Relaxed structures: LiAgTa2O6

In LiAgTa2O6, every Ta atom was replaced by Sb or Bi. Each began in the structure of LiAgTa2O6, and the atoms and the lattice relaxed within its symmetry.

LiAgBi2O6 (R32), held on the lattice of LiAgTa2O6, relaxed in PBEsol (VASP):
{"group": "R32", "cell": {"a": 5.349, "c": 13.788}, "sites": [["Ag", "3b", 0, 0, 0.5], ["Bi", "6c", 0, 0, 0.2548], ["Li", "3a", 0, 0, 0], ["O", "9d", 0, 0.3437, 0], ["O", "9e", 0, 0.6135, 0.5]]}
